LiTl2CoF6 (C2/c)

The starting structure is that of NaTl2RhF6 (Fm-3m), with Rh replaced by Co, and Na replaced by Li.

Method
VASP relaxed the atoms and the lattice in PBE+U, with PBE PAW potentials (Li_sv, F, Co, Tl_d), a 520 eV cutoff, Gaussian smearing of 0.05 eV, U = 3.32 eV on Co d and 5×5×5 k-points along the computed cell's own vectors. r2SCAN was run once at that geometry, with no U, from the same starting spins. The spins are collinear and spin–orbit coupling is left out, so no moment has an orbital part. An atom's moment is the part within a sphere round it, so the atoms' moments needn't add up to the cell's. In a test, such moments on V to Ni lay typically 0.2 to 0.4 μB from measured ordered moments. In a test, a search of spin orders like the one below ended with antiparallel spins for three in four known antiferromagnets, and with parallel ones for seven in eight ferromagnets.

Computing times, on virtual CPUs of a shared Intel Xeon server
Method | k-points | Work | Runs | Total CPU time
PBE+U (VASP) | 5×5×5 | 1 cell of 20 atoms, relaxed | 38 | 65 h
r2SCAN (VASP) | 5×5×5 | 1 cell of 20 atoms, fixed geometry | 1 | 5.8 h
A total includes any relaxation, mostly from another method's geometry, and further runs for band edges, spin states, other properties or references, whose cells and meshes can differ.

The PBE+U formation energy is against the pure elements, each relaxed by the same method but with no U on Co. It includes the fitted corrections of Wang et al. (2021) that the Materials Project uses: −0.462 eV for each F and −1.638 eV for each Co. In a test on known compounds, such values lay typically 0.05 eV per atom from measured enthalpies, and over 0.18 in one case of ten. It doesn't show whether the crystal is stable against other compounds.

Results
Net spin moment of the 20-atom cell: PBE+U gives 0.00 μB, r2SCAN gives 0.00 μB
Formation energy: PBE+U gives −2.367 eV/atom
Volume: PBE+U gives 15.11 Å³ per atom

In PBE+U the state given has antiparallel spins that cancel, and a gap at the computed k-points. Its spins started with sizes of 4 μB on Co. The cell was doubled to hold this order. The crystal was first relaxed from a start with parallel spins, and two other patterns of signs were then tried at that geometry. The lower lay 402 meV per atom of Co below the first state, so it was relaxed in its turn and was taken further. The first had parallel spins, with a net moment of 8.00 μB for this cell. An order that wasn't tried may lie lower. The same was done from low starting moments on Co, which ended 58 meV per atom higher, with no moment on Co. While the symmetry was kept, the lowest of these states had partly filled d levels and no gap. So it was relaxed again with no symmetry, which lets the d orbitals fill otherwise. That lowered it by 40 meV per atom, and gave the structure and values here. The orders weren't compared again. Any distortions of under 0.02 Å were then averaged out. The crystal started in the space group Fm-3m and ended in C2/c. That change may belong to this one state at 0 K, and need not be seen in a sample.

Structure
The crystal is monoclinic (C2/c). Its 20-atom cell in extended XYZ format, in Å:
20
Lattice="-4.4138 0.1037 -3.8794 4.5176 -4.5175 0 -4.3133 -4.3133 7.7582" pbc="T T T"
Li -3.876 -4.756 3.872
Li -0.33 -3.989 -0.007
F -4.295 -4.341 5.757
F 0.147 -6.282 3.87
F -4.148 -6.724 3.854
F -6.867 -4.261 3.874
F -4.29 -4.336 1.986
F -1.908 -4.484 3.889
F 0.085 -4.408 1.878
F -0.058 -2.02 0.01
F -4.352 -2.462 -0.005
F -2.298 -4.26 -0.025
F 0.09 -4.403 -1.893
F 2.661 -4.484 -0.01
Co -4.311 -4.322 7.751
Co 0.104 -4.424 3.872
Tl -1.961 -6.658 5.853
Tl -1.974 -6.67 1.891
Tl -2.232 -2.074 1.974
Tl -2.244 -2.086 -1.988

Spin moments in μB, in the same order of atoms:
PBE+U: 0.00 0.00 0.09 −0.16 0.08 0.16 −0.09 −0.08 −0.09 0.08 −0.16 −0.08 0.09 0.16 3.25 −3.25 0.00 0.00 0.00 0.00
r2SCAN: 0.00 0.00 0.09 −0.17 0.08 0.17 −0.09 −0.08 −0.09 0.08 −0.17 −0.08 0.09 0.17 3.21 −3.21 0.00 0.00 0.00 0.00